Magnetic moments of FeB3C (P21/c)

The starting structure is that of MnB4 (P21/c), with Mn replaced by Fe, and the B on one of its sites replaced by C.

Method
VASP relaxed the atoms and the lattice in PBE, with PBE PAW potentials (B, C, Fe_pv), a 520 eV cutoff, Gaussian smearing of 0.1 eV and 6×5×5 k-points along the computed cell's own vectors. The spins are collinear and spin–orbit coupling is left out, so no moment has an orbital part. An atom's moment is the part within a sphere round it, so the atoms' moments needn't add up to the cell's.

Computing times, on virtual CPUs of a shared Intel Xeon server
Method | k-points | Work | Runs | Total CPU time
PBE (VASP) | 6×5×5 | 1 cell of 20 atoms, relaxed | 7 | 92 min
A total includes any relaxation, mostly from another method's geometry, and further runs for band edges, spin states, other properties or references, whose cells and meshes can differ.

The atoms moved far, or the cell changed much in shape, as it relaxed. So its bonds may not be those of the starting structure. The PBE formation energy is against the pure elements, each relaxed by the same method, and has no fitted corrections. In a test on known compounds, such values lay typically 0.05 eV per atom from measured enthalpies, and over 0.18 in one case of ten.

Results
Net spin moment of the 20-atom cell: PBE gives 0.00 μB
Formation energy: PBE gives 0.123 eV/atom
Volume: PBE gives 7.27 Å³ per atom

In PBE the state given has no atom with a moment of 0.1 μB or more, and no gap or one of under 0.1 eV. Its spins started with sizes of 3 μB on Fe. The crystal was first relaxed from a start with parallel spins, and two other patterns of signs were then tried at that geometry. Both ended with much the same moments as the first. An order that wasn't tried may lie lower. The relaxation kept the symmetry of the atoms and their starting spins. Any distortions of under 0.02 Å were then averaged out.

As the formation energy is positive, the crystal is unstable against its elements in this method.

Structure
The crystal is monoclinic, P21/c (No. 14), with a = 5.705 Å, b = 4.913 Å, c = 6.124 Å, β = 122.1°. These and the sites are of the conventional cell, and the computed one has 20 atoms.

Element | Site | Position | Spin moment in PBE (μB)
B | 4e | 0.1434, 0.3106, 0.3769 | 0.00
B | 4e | 0.3317, 0.3962, 0.2184 | 0.00
B | 4e | 0.8305, 0.1471, 0.1345 | 0.00
C | 4e | 0.3817, 0.6604, 0.0994 | 0.00
Fe | 4e | 0.2266, 0.0037, 0.2147 | 0.00